Relaxed structures: ScCoAl5

In ScCoAl5, every Sc atom was replaced by Y, Zr or La. Each began in the structure of ScCoAl5, and the atoms and the lattice relaxed within its symmetry.

ScCoAl5 (P4/mmm), relaxed in AM05 (VASP):
{"group": "P4/mmm", "cell": {"a": 4.085, "c": 6.63}, "sites": [["Al", "1c", 0.5, 0.5, 0], ["Al", "4i", 0, 0.5, 0.3049], ["Co", "1b", 0, 0, 0.5], ["Sc", "1a", 0, 0, 0]]}

ScCoAl5 (P4/mmm), relaxed in r2SCAN-L (VASP):
{"group": "P4/mmm", "cell": {"a": 4.091, "c": 6.61}, "sites": [["Al", "1c", 0.5, 0.5, 0], ["Al", "4i", 0, 0.5, 0.3046], ["Co", "1b", 0, 0, 0.5], ["Sc", "1a", 0, 0, 0]]}

YCoAl5 (P4/mmm), relaxed in AM05 (VASP):
{"group": "P4/mmm", "cell": {"a": 4.157, "c": 6.815}, "sites": [["Al", "1c", 0.5, 0.5, 0], ["Al", "4i", 0, 0.5, 0.3114], ["Co", "1b", 0, 0, 0.5], ["Y", "1a", 0, 0, 0]]}

YCoAl5 (P4/mmm), relaxed in r2SCAN-L (VASP):
{"group": "P4/mmm", "cell": {"a": 4.167, "c": 6.808}, "sites": [["Al", "1c", 0.5, 0.5, 0], ["Al", "4i", 0, 0.5, 0.3116], ["Co", "1b", 0, 0, 0.5], ["Y", "1a", 0, 0, 0]]}

ZrCoAl5 (P4/mmm), relaxed in PBEsol (our DFT code):
{"group": "P4/mmm", "cell": {"a": 4.075, "c": 6.665}, "sites": [["Al", "1c", 0.5, 0.5, 0], ["Al", "4i", 0, 0.5, 0.3062], ["Co", "1b", 0, 0, 0.5], ["Zr", "1a", 0, 0, 0]]}

ZrCoAl5 (P4/mmm), relaxed in AM05 (VASP):
{"group": "P4/mmm", "cell": {"a": 4.073, "c": 6.664}, "sites": [["Al", "1c", 0.5, 0.5, 0], ["Al", "4i", 0, 0.5, 0.306], ["Co", "1b", 0, 0, 0.5], ["Zr", "1a", 0, 0, 0]]}

ZrCoAl5 (P4/mmm), relaxed in r2SCAN-L (VASP):
{"group": "P4/mmm", "cell": {"a": 4.081, "c": 6.658}, "sites": [["Al", "1c", 0.5, 0.5, 0], ["Al", "4i", 0, 0.5, 0.3061], ["Co", "1b", 0, 0, 0.5], ["Zr", "1a", 0, 0, 0]]}

LaCoAl5 (P4/mmm), relaxed in AM05 (VASP):
{"group": "P4/mmm", "cell": {"a": 4.25, "c": 7.016}, "sites": [["Al", "1c", 0.5, 0.5, 0], ["Al", "4i", 0, 0.5, 0.3168], ["Co", "1b", 0, 0, 0.5], ["La", "1a", 0, 0, 0]]}

LaCoAl5 (P4/mmm), relaxed in r2SCAN-L (VASP):
{"group": "P4/mmm", "cell": {"a": 4.27, "c": 7.032}, "sites": [["Al", "1c", 0.5, 0.5, 0], ["Al", "4i", 0, 0.5, 0.3178], ["Co", "1b", 0, 0, 0.5], ["La", "1a", 0, 0, 0]]}

YCoAl5 (P4/mmm), held on the lattice of ScCoAl5, relaxed in r2SCAN (our DFT code):
{"group": "P4/mmm", "cell": {"a": 4.102, "c": 6.632}, "sites": [["Al", "1c", 0.5, 0.5, 0], ["Al", "4i", 0, 0.5, 0.3105], ["Co", "1b", 0, 0, 0.5], ["Y", "1a", 0, 0, 0]]}

YCoAl5 (P4/mmm), held on the lattice of ScCoAl5, relaxed in PBEsol (our DFT code):
{"group": "P4/mmm", "cell": {"a": 4.087, "c": 6.629}, "sites": [["Al", "1c", 0.5, 0.5, 0], ["Al", "4i", 0, 0.5, 0.3097], ["Co", "1b", 0, 0, 0.5], ["Y", "1a", 0, 0, 0]]}

YCoAl5 (P4/mmm), held on the lattice of ScCoAl5, relaxed in AM05 (VASP):
{"group": "P4/mmm", "cell": {"a": 4.085, "c": 6.63}, "sites": [["Al", "1c", 0.5, 0.5, 0], ["Al", "4i", 0, 0.5, 0.3095], ["Co", "1b", 0, 0, 0.5], ["Y", "1a", 0, 0, 0]]}

YCoAl5 (P4/mmm), held on the lattice of ScCoAl5, relaxed in r2SCAN-L (VASP):
{"group": "P4/mmm", "cell": {"a": 4.09, "c": 6.61}, "sites": [["Al", "1c", 0.5, 0.5, 0], ["Al", "4i", 0, 0.5, 0.3096], ["Co", "1b", 0, 0, 0.5], ["Y", "1a", 0, 0, 0]]}
